Relaxed structures: GaAl2B3N6

Hydrostatic pressure was applied to GaAl2B3N6. The atoms and the lattice relaxed at each pressure.

GaAl2B3N6 (P3m1), unstable to distortion according to a learned potential, relaxed in r2SCAN+rVV10 (VASP):
{"group": "P3m1", "cell": {"a": 2.797, "c": 14.513}, "sites": [["Al", "1a", 0, 0, 0.3731], ["Al", "1b", "1/3", "2/3", 0.8452], ["B", "1a", 0, 0, 0.0098], ["B", "1a", 0, 0, 0.6764], ["B", "1b", "1/3", "2/3", 0.5352], ["Ga", "1b", "1/3", "2/3", 0.1892], ["N", "1b", "1/3", "2/3", 0.3237], ["N", "1b", "1/3", "2/3", 0.6442], ["N", "1b", "1/3", "2/3", 0.9794], ["N", "1c", "2/3", "1/3", 0.1282], ["N", "1c", "2/3", "1/3", 0.5007], ["N", "1c", "2/3", "1/3", 0.7949]]}

GaAl2B3N6 (P3m1), unstable to distortion according to a learned potential, relaxed in rev-vdW-DF2 (Quantum ESPRESSO):
{"group": "P3m1", "cell": {"a": 2.81, "c": 14.604}, "sites": [["Al", "1a", 0, 0, 0.3738], ["Al", "1b", "1/3", "2/3", 0.8448], ["B", "1a", 0, 0, 0.0093], ["B", "1a", 0, 0, 0.6765], ["B", "1b", "1/3", "2/3", 0.5357], ["Ga", "1b", "1/3", "2/3", 0.1898], ["N", "1b", "1/3", "2/3", 0.3237], ["N", "1b", "1/3", "2/3", 0.644], ["N", "1b", "1/3", "2/3", 0.9795], ["N", "1c", "2/3", "1/3", 0.1281], ["N", "1c", "2/3", "1/3", 0.501], ["N", "1c", "2/3", "1/3", 0.7938]]}

GaAl2B3N6 (P3m1), at 2 GPa, relaxed in r2SCAN+rVV10 (VASP):
{"group": "P3m1", "cell": {"a": 2.788, "c": 14.429}, "sites": [["Al", "1a", 0, 0, 0.3737], ["Al", "1b", "1/3", "2/3", 0.8455], ["B", "1a", 0, 0, 0.0107], ["B", "1a", 0, 0, 0.6772], ["B", "1b", "1/3", "2/3", 0.5353], ["Ga", "1b", "1/3", "2/3", 0.1891], ["N", "1b", "1/3", "2/3", 0.3236], ["N", "1b", "1/3", "2/3", 0.6442], ["N", "1b", "1/3", "2/3", 0.9794], ["N", "1c", "2/3", "1/3", 0.1272], ["N", "1c", "2/3", "1/3", 0.5002], ["N", "1c", "2/3", "1/3", 0.794]]}

GaAl2B3N6 (P3m1), at 2 GPa, relaxed in rev-vdW-DF2 (Quantum ESPRESSO):
{"group": "P3m1", "cell": {"a": 2.801, "c": 14.516}, "sites": [["Al", "1a", 0, 0, 0.3743], ["Al", "1b", "1/3", "2/3", 0.8452], ["B", "1a", 0, 0, 0.0103], ["B", "1a", 0, 0, 0.6773], ["B", "1b", "1/3", "2/3", 0.5357], ["Ga", "1b", "1/3", "2/3", 0.1897], ["N", "1b", "1/3", "2/3", 0.3235], ["N", "1b", "1/3", "2/3", 0.6441], ["N", "1b", "1/3", "2/3", 0.9795], ["N", "1c", "2/3", "1/3", 0.127], ["N", "1c", "2/3", "1/3", 0.5005], ["N", "1c", "2/3", "1/3", 0.793]]}

GaAl2B3N6 (P3m1), at 4 GPa, relaxed in r2SCAN+rVV10 (VASP):
{"group": "P3m1", "cell": {"a": 2.78, "c": 14.357}, "sites": [["Al", "1a", 0, 0, 0.3742], ["Al", "1b", "1/3", "2/3", 0.8457], ["B", "1a", 0, 0, 0.0114], ["B", "1a", 0, 0, 0.6779], ["B", "1b", "1/3", "2/3", 0.5353], ["Ga", "1b", "1/3", "2/3", 0.1891], ["N", "1b", "1/3", "2/3", 0.3235], ["N", "1b", "1/3", "2/3", 0.6442], ["N", "1b", "1/3", "2/3", 0.9793], ["N", "1c", "2/3", "1/3", 0.1263], ["N", "1c", "2/3", "1/3", 0.4997], ["N", "1c", "2/3", "1/3", 0.7933]]}

GaAl2B3N6 (P3m1), at 4 GPa, relaxed in rev-vdW-DF2 (Quantum ESPRESSO):
{"group": "P3m1", "cell": {"a": 2.792, "c": 14.44}, "sites": [["Al", "1a", 0, 0, 0.3748], ["Al", "1b", "1/3", "2/3", 0.8454], ["B", "1a", 0, 0, 0.0111], ["B", "1a", 0, 0, 0.678], ["B", "1b", "1/3", "2/3", 0.5357], ["Ga", "1b", "1/3", "2/3", 0.1897], ["N", "1b", "1/3", "2/3", 0.3234], ["N", "1b", "1/3", "2/3", 0.6441], ["N", "1b", "1/3", "2/3", 0.9794], ["N", "1c", "2/3", "1/3", 0.126], ["N", "1c", "2/3", "1/3", 0.5], ["N", "1c", "2/3", "1/3", 0.7923]]}

GaAl2B3N6 (P3m1), at 6 GPa, relaxed in r2SCAN+rVV10 (VASP):
{"group": "P3m1", "cell": {"a": 2.772, "c": 14.293}, "sites": [["Al", "1a", 0, 0, 0.3748], ["Al", "1b", "1/3", "2/3", 0.8459], ["B", "1a", 0, 0, 0.012], ["B", "1a", 0, 0, 0.6784], ["B", "1b", "1/3", "2/3", 0.5353], ["Ga", "1b", "1/3", "2/3", 0.1892], ["N", "1b", "1/3", "2/3", 0.3234], ["N", "1b", "1/3", "2/3", 0.6442], ["N", "1b", "1/3", "2/3", 0.9792], ["N", "1c", "2/3", "1/3", 0.1256], ["N", "1c", "2/3", "1/3", 0.4994], ["N", "1c", "2/3", "1/3", 0.7927]]}

GaAl2B3N6 (P3m1), at 6 GPa, relaxed in rev-vdW-DF2 (Quantum ESPRESSO):
{"group": "P3m1", "cell": {"a": 2.784, "c": 14.372}, "sites": [["Al", "1a", 0, 0, 0.3753], ["Al", "1b", "1/3", "2/3", 0.8456], ["B", "1a", 0, 0, 0.0118], ["B", "1a", 0, 0, 0.6785], ["B", "1b", "1/3", "2/3", 0.5358], ["Ga", "1b", "1/3", "2/3", 0.1896], ["N", "1b", "1/3", "2/3", 0.3233], ["N", "1b", "1/3", "2/3", 0.6441], ["N", "1b", "1/3", "2/3", 0.9794], ["N", "1c", "2/3", "1/3", 0.1252], ["N", "1c", "2/3", "1/3", 0.4997], ["N", "1c", "2/3", "1/3", 0.7916]]}
